Relaxed structures: InGa2AlAs4

Films of InGa2AlAs4 with (11-20) faces were cut to different thicknesses. Each has the bulk's composition, and bare surfaces. The in-plane lattice was held at the bulk's, and all atoms relaxed.

InGa2AlAs4 (R3m), relaxed in PBE (VASP):
{"group": "R3m", "cell": {"a": 4.14, "c": 40.649}, "sites": [["Al", "3a", 0, 0, 0.4999], ["As", "3a", 0, 0, 0.066], ["As", "3a", 0, 0, 0.3085], ["As", "3a", 0, 0, 0.5611], ["As", "3a", 0, 0, 0.814], ["Ga", "3a", 0, 0, 0.2475], ["Ga", "3a", 0, 0, 0.7525], ["In", "3a", 0, 0, 0.0004]]}

The (11-20) surface of InGa2AlAs4 (R3m), 4.1 Å film, relaxed in PBE (VASP):
16
Lattice="13.7589 0 0 -1.2456 7.0614 0 0 0 15.0699" pbc="T T F"
As 0.883 1.51 6.078
As 10.599 3.345 6.288
As 6.928 5.061 6.328
As 3.248 6.772 6.319
Ga 3.094 1.566 7.177
In 13.096 3.33 7.231
Ga 9.202 5.129 7.284
Al 5.509 6.828 7.291
Ga 9.824 1.598 7.786
Al 6.131 3.298 7.779
In 12.473 6.861 7.839
Ga 2.471 5.097 7.893
As 7.551 1.53 8.742
As 3.871 3.242 8.751
As 9.976 6.876 8.782
As 0.26 5.041 8.992

The (11-20) surface of InGa2AlAs4 (R3m), 6.2 Å film, relaxed in PBE (VASP):
24
Lattice="13.7589 0 0 -1.2456 7.0614 0 0 0 17.1399" pbc="T T F"
As 0.8 1.265 6.105
As 10.447 3.077 6.3
As 6.817 4.856 6.341
As 3.175 6.601 6.308
In 13.062 3.345 6.747
Ga 3.116 1.561 6.887
Ga 9.193 5.103 6.947
Al 5.522 6.851 6.973
In 0.17 0.274 8.57
As 7.532 1.527 8.57
Ga 10.023 2.015 8.57
As 3.869 3.26 8.57
Al 6.334 3.767 8.57
As 0.251 5.035 8.57
Ga 2.72 5.531 8.57
As 10.004 6.837 8.57
Ga 9.193 5.103 10.193
Al 5.522 6.851 10.166
Ga 3.116 1.561 10.253
In 13.062 3.345 10.393
As 10.447 3.077 10.84
As 6.817 4.856 10.799
As 3.175 6.601 10.832
As 0.8 1.265 11.035

The (11-20) surface of InGa2AlAs4 (R3m), 8.3 Å film, relaxed in PBE (VASP):
32
Lattice="13.7589 0 0 -1.2456 7.0614 0 0 0 19.2098" pbc="T T F"
As 0.828 1.292 5.994
As 10.429 3.067 6.306
As 6.811 4.855 6.341
As 3.182 6.605 6.331
In 13.039 3.266 6.834
Ga 3.089 1.53 6.965
Ga 9.156 5.05 7.06
Al 5.5 6.794 7.115
In 0.105 0.149 8.32
Ga 9.992 1.914 8.486
Al 6.297 3.671 8.467
Ga 2.646 5.425 8.473
As 3.843 3.204 8.621
As 0.201 4.96 8.623
As 9.973 6.769 8.62
As 7.513 1.47 8.664
As 6.891 5.001 10.545
As 0.824 1.429 10.587
As 10.596 3.239 10.59
As 3.22 6.734 10.588
Al 6.92 0.141 10.743
Ga 3.269 1.895 10.737
Ga 9.369 5.445 10.724
In -0.518 3.68 10.89
Ga 9.779 1.52 12.15
Al 6.123 3.263 12.094
Ga 2.466 5.061 12.245
In 12.417 6.797 12.376
As 7.433 1.324 12.869
As 3.804 3.074 12.879
As 9.806 6.598 12.903
As 0.205 4.823 13.216

The (11-20) surface of InGa2AlAs4 (R3m), 10.3 Å film, relaxed in PBE (VASP):
40
Lattice="13.7589 0 0 -1.2456 7.0614 0 0 0 21.2797" pbc="T T F"
As 0.816 1.232 6.007
As 10.401 3.024 6.325
As 3.172 6.58 6.343
As 6.789 4.814 6.389
In 13.022 3.226 6.75
Ga 3.08 1.506 6.956
Ga 9.143 5.018 7.057
Al 5.489 6.775 7.103
In 0.096 0.14 8.372
Ga 9.977 1.901 8.532
Al 6.293 3.658 8.541
As 0.212 4.958 8.475
Ga 2.657 5.424 8.513
As 7.51 1.46 8.628
As 3.839 3.197 8.601
As 9.962 6.758 8.595
Al 6.913 0.099 10.64
As 0.789 1.385 10.64
Ga 3.234 1.847 10.64
As 10.55 3.172 10.64
In -0.569 3.652 10.64
As 6.863 4.94 10.64
Ga 9.353 5.396 10.64
As 3.207 6.69 10.64
As 7.51 1.46 12.652
Ga 9.977 1.901 12.748
As 3.839 3.197 12.679
Al 6.293 3.658 12.739
As 9.962 6.758 12.684
As 0.212 4.958 12.805
Ga 2.657 5.424 12.767
In 0.096 0.14 12.908
Ga 9.143 5.018 14.222
Al 5.489 6.775 14.177
Ga 3.08 1.506 14.324
In 13.022 3.226 14.53
As 6.789 4.814 14.891
As 3.172 6.58 14.936
As 10.401 3.024 14.954
As 0.816 1.232 15.273
